Relaxed structures: DyCu4In

In DyCu4In, one In atom in 4 was replaced by Ag or Sn. All runs used one cell of 24 atoms, in which the atoms and the lattice relaxed.

Ag substituting for In in DyCu4In (F-43m), 1 in 4, spin-polarized, relaxed in PBEsol (doubtful: the run may have ended in a false, metastable or unconverged electronic or spin state):
{"group": "P-43m", "cell": {"a": 7.108}, "sites": [["Ag", "1b", 0.5, 0.5, 0.5], ["Cu", "4e", 0.1255, 0.1255, 0.8745], ["Cu", "12i", 0.126, 0.3743, 0.6257], ["Dy", "4e", 0.2565, 0.2565, 0.2565], ["In", "3d", 0, 0, 0.5]]}

Ag substituting for In in DyCu4In (F-43m), 1 in 4, spin-polarized, relaxed in r2SCAN (doubtful: the cells may be in different spin or electronic states, so their differences needn't come from the stated change):
{"group": "P-43m", "cell": {"a": 7.168}, "sites": [["Ag", "1b", 0.5, 0.5, 0.5], ["Cu", "4e", 0.1257, 0.1257, 0.8743], ["Cu", "12i", 0.1257, 0.374, 0.626], ["Dy", "4e", 0.255, 0.255, 0.255], ["In", "3d", 0, 0, 0.5]]}

Sn substituting for In in DyCu4In (F-43m), 1 in 4, spin-polarized, relaxed in PBEsol:
{"group": "P-43m", "cell": {"a": 7.138}, "sites": [["Cu", "4e", 0.126, 0.126, 0.874], ["Cu", "12i", 0.1244, 0.3744, 0.6256], ["Dy", "4e", 0.2475, 0.2475, 0.2475], ["In", "3d", 0, 0, 0.5], ["Sn", "1b", 0.5, 0.5, 0.5]]}

Sn substituting for In in DyCu4In (F-43m), 1 in 4, spin-polarized, relaxed in r2SCAN (doubtful: the cells may be in different spin or electronic states, so their differences needn't come from the stated change):
{"group": "P-43m", "cell": {"a": 7.195}, "sites": [["Cu", "4e", 0.126, 0.126, 0.874], ["Cu", "12i", 0.1243, 0.3742, 0.6258], ["Dy", "4e", 0.2474, 0.2474, 0.2474], ["In", "3d", 0, 0, 0.5], ["Sn", "1b", 0.5, 0.5, 0.5]]}
